Relaxed structures: RbBr

One point defect at a time was put into strained RbBr: Rb vacancy; Br interstitial; Rb interstitial. The perfect cell has 32 atoms. Its lattice was held, and the atoms relaxed.

RbBr (P4/mmm), under +1% of biaxial strain in the (001) plane, relaxed in LDA (VASP):
{"group": "P4/mmm", "cell": {"a": 4.007, "c": 3.954}, "sites": [["Br", "1d", 0.5, 0.5, 0.5], ["Rb", "1a", 0, 0, 0]]}

A neutral Rb vacancy in RbBr (P4/mmm), under +1% of biaxial strain in the (001) plane, 32-atom cell, relaxed in LDA (VASP):
{"group": "I4/mmm", "cell": {"a": 11.333, "c": 15.818}, "sites": [["Br", "16n", 0, 0.2482, 0.3759], ["Br", "16n", 0, 0.2574, 0.1286], ["Rb", "2b", 0, 0, 0.5], ["Rb", "4c", 0, 0.5, 0], ["Rb", "4d", 0, 0.5, 0.25], ["Rb", "4e", 0, 0, 0.2372], ["Rb", "8f", 0.25, 0.25, 0.25], ["Rb", "8h", 0.2385, 0.2385, 0]]}

A neutral Br interstitial in RbBr (P4/mmm), under +1% of biaxial strain in the (001) plane, 32-atom cell, spin-polarized, relaxed in LDA (VASP):
{"group": "Fmm2", "cell": {"a": 16.027, "b": 16.027, "c": 15.818}, "sites": [["Br", "4a", 0, 0, 0.2481], ["Br", "8c", 0, 0.1147, 0.7481], ["Br", "8c", 0, 0.1243, 0.0005], ["Br", "8c", 0, 0.1243, 0.4957], ["Br", "8c", 0, 0.1774, 0.2481], ["Br", "16e", 0.248, 0.1244, 0.2481], ["Br", "16e", 0.2499, 0.1267, 0.9981], ["Rb", "8d", 0.1237, 0, 0.8721], ["Rb", "8d", 0.1238, 0, 0.6241], ["Rb", "8d", 0.1371, 0, 0.1114], ["Rb", "8d", 0.1372, 0, 0.3849], ["Rb", "16e", 0.1288, 0.2436, 0.6192], ["Rb", "16e", 0.1288, 0.2436, 0.877]]}

A neutral Rb interstitial in RbBr (P4/mmm), under +1% of biaxial strain in the (001) plane, 32-atom cell, relaxed in LDA (VASP):
{"group": "Fmm2", "cell": {"a": 16.027, "b": 16.027, "c": 15.818}, "sites": [["Br", "8c", 0, 0.1248, 0.7523], ["Br", "8c", 0, 0.1253, 0.5018], ["Br", "8c", 0, 0.1348, 0.9927], ["Br", "8c", 0, 0.1366, 0.2627], ["Br", "16e", 0.243, 0.1299, 0.4969], ["Br", "16e", 0.2437, 0.1296, 0.756], ["Rb", "4a", 0, 0, 0.1291], ["Rb", "8d", 0.1072, 0, 0.6269], ["Rb", "8d", 0.1243, 0, 0.3768], ["Rb", "8d", 0.1247, 0, 0.8766], ["Rb", "8d", 0.191, 0, 0.1256], ["Rb", "16e", 0.1245, 0.2497, 0.627], ["Rb", "16e", 0.1258, 0.2493, 0.8771]]}
